Relaxed structures: Nb3Pd2

Films of Nb3Pd2 with (101) faces were cut to different thicknesses. Each has the bulk's composition, and bare surfaces. Indices refer to the conventional cell of the ordered crystal (I4/mmm). On the cubic axes of the simpler crystal in which Nb and Pd aren't told apart, (101) is of the type {551}. The in-plane lattice was held at the bulk's, and all atoms relaxed.

The (101) surface of Nb3Pd2 (I4/mmm), 5.5 Å film, relaxed in r2SCAN:
10
Lattice="2.7997 0 0 -1.3999 10.6398 0 0 0 17.9776" pbc="T T F"
Pd 0 8.696 6.486
Nb 0 4.729 7.203
Nb 0 0.011 7.808
Pd 1.4 2.45 8.1
Nb 1.4 7.011 8.154
Nb 0 4.737 9.823
Pd 0 9.298 9.878
Nb 0 1.097 10.17
Nb 1.4 7.018 10.775
Pd 1.4 3.051 11.492

The (101) surface of Nb3Pd2 (I4/mmm), 5.5 Å film, relaxed in PBEsol:
10
Lattice="2.7791 0 0 -1.3895 10.5499 0 0 0 17.9776" pbc="T T F"
Pd 0 8.615 6.503
Nb 0 4.697 7.192
Nb 1.39 10.543 7.81
Pd 1.39 2.431 8.113
Nb 1.39 6.956 8.165
Nb 0 4.692 9.813
Pd 0 9.217 9.864
Nb 0 1.105 10.168
Nb 1.39 6.951 10.786
Pd 1.39 3.033 11.475

The (101) surface of Nb3Pd2 (I4/mmm), 8.3 Å film, relaxed in r2SCAN:
15
Lattice="2.7997 0 0 -1.3999 10.6398 0 0 0 20.7325" pbc="T T F"
Pd 0 8.815 6.511
Nb 0 4.658 7.268
Nb 0 0.307 7.708
Nb 1.4 6.962 8.131
Pd 1.4 2.562 8.583
Pd 0 9.185 9.279
Nb 0 4.812 9.863
Nb 0 0.738 10.366
Nb 1.4 7.305 10.87
Pd 1.4 2.931 11.454
Pd 0 9.555 12.15
Nb 0 5.155 12.602
Nb 0 1.17 13.025
Nb 1.4 7.459 13.464
Pd 1.4 3.301 14.221

The (101) surface of Nb3Pd2 (I4/mmm), 8.3 Å film, relaxed in PBEsol:
15
Lattice="2.7791 0 0 -1.3895 10.5499 0 0 0 20.7325" pbc="T T F"
Pd 0 8.739 6.548
Nb 0 4.611 7.284
Nb 0 0.307 7.716
Nb 1.39 6.903 8.144
Pd 1.39 2.54 8.604
Pd 0 9.11 9.284
Nb 0 4.772 9.871
Nb 0 0.732 10.366
Nb 1.39 7.242 10.862
Pd 1.39 2.904 11.448
Pd 0 9.474 12.128
Nb 0 5.111 12.588
Nb 0 1.158 13.016
Nb 1.39 7.403 13.448
Pd 1.39 3.275 14.185

The (101) surface of Nb3Pd2 (I4/mmm), 11.0 Å film, relaxed in r2SCAN:
20
Lattice="2.7997 0 0 -1.3999 10.6398 0 0 0 23.4873" pbc="T T F"
Pd 0 8.795 6.504
Nb 0 4.683 7.26
Nb 0 0.306 7.664
Nb 1.4 6.937 8.099
Pd 1.4 2.567 8.552
Pd 0 9.177 9.239
Nb 0 4.792 9.873
Nb 0 0.807 10.337
Nb 1.4 7.287 10.912
Pd 1.4 2.926 11.515
Pd 0 9.559 11.973
Nb 0 5.199 12.576
Nb 0 1.039 13.15
Nb 1.4 7.694 13.615
Pd 1.4 3.308 14.248
Pd 0 9.919 14.936
Nb 0 5.549 15.388
Nb 0 1.54 15.823
Nb 1.4 7.802 16.228
Pd 1.4 3.691 16.983

The (101) surface of Nb3Pd2 (I4/mmm), 11.0 Å film, relaxed in PBEsol:
20
Lattice="2.7791 0 0 -1.3895 10.5499 0 0 0 23.4873" pbc="T T F"
Pd 0 8.713 6.551
Nb 0 4.635 7.283
Nb 0 0.302 7.681
Nb 1.39 6.879 8.129
Pd 1.39 2.544 8.58
Pd 0 9.107 9.258
Nb 0 4.749 9.89
Nb 0 0.802 10.352
Nb 1.39 7.227 10.916
Pd 1.39 2.902 11.518
Pd 0 9.478 11.969
Nb 0 5.153 12.571
Nb 0 1.029 13.136
Nb 1.39 7.631 13.598
Pd 1.39 3.273 14.23
Pd 0 9.836 14.908
Nb 0 5.501 15.359
Nb 0 1.528 15.807
Nb 1.39 7.745 16.205
Pd 1.39 3.667 16.937
